Crystal record: TiPd2Mg (P4/mmm)

This crystal was built from TiPd2Zn (P4/mmm; itself made from NiZn by substitution) by replacing Zn by Mg.

PBEsol: plane-wave DFT (Quantum ESPRESSO), gave the structure
MACE-MPA-0: machine-learned potential, relaxed for itself
r2SCAN: meta-GGA DFT (VASP), at the PBEsol geometry
PBE: plane-wave DFT (VASP), relaxed for itself

Computing times, on virtual CPUs of a shared server
Method | k-points | One run
PBEsol (Quantum ESPRESSO) | 11×11×6 | 1.7 min on 2 CPUs
PBE (VASP) | 11×11×6 | not given
r2SCAN (VASP) | 11×11×6 | not given
MACE-MPA-0 | n/a | under 1 s on 1 CPU
One run is the wall time to compute the 4-atom cell from scratch, at fixed geometry with those k-points, plus any analysis of its bands, orbitals and charges, which differs between methods.

The density of states is a broadened average over interpolated bands, and can be 20% or more from the value at the Fermi level itself. The Fermi velocity is from interpolated bands, which at times puts it 10 to 20% too low. A review of the runs doubts the density of states, as the average over energy may be far from the value at the Fermi level itself, and can even change the other way.

Formation energy (eV/atom): PBEsol gives −0.626, MACE-MPA-0 gives −0.641, PBE gives −0.621
Volume per atom (Å³): PBEsol gives 15.67, MACE-MPA-0 gives 16.28, PBE gives 16.33
Bulk modulus (GPa): MACE-MPA-0 gives 84
Density of states at E_F (states/eV per atom): PBEsol gives 0.98, r2SCAN gives 0.82, PBE gives 0.98
Highest phonon at Γ (cm⁻¹): MACE-MPA-0 gives 249
Mean Fermi velocity (10⁵ m/s): PBEsol gives 3.2, r2SCAN gives 3.7, PBE gives 3.1

It has no band gap in PBEsol, and the states at the Fermi level are mainly Ti d and Pd d.

At 0 K, PBEsol in the program VASP finds no imaginary vibration at the zone centre.

The crystal is tetragonal, P4/mmm (No. 123), with a = 3.101 Å, c = 6.516 Å. Its sites are Ti 1d (1/2, 1/2, 1/2); Mg 1c (1/2, 1/2, 0); Pd 2g (0, 0, 0.268).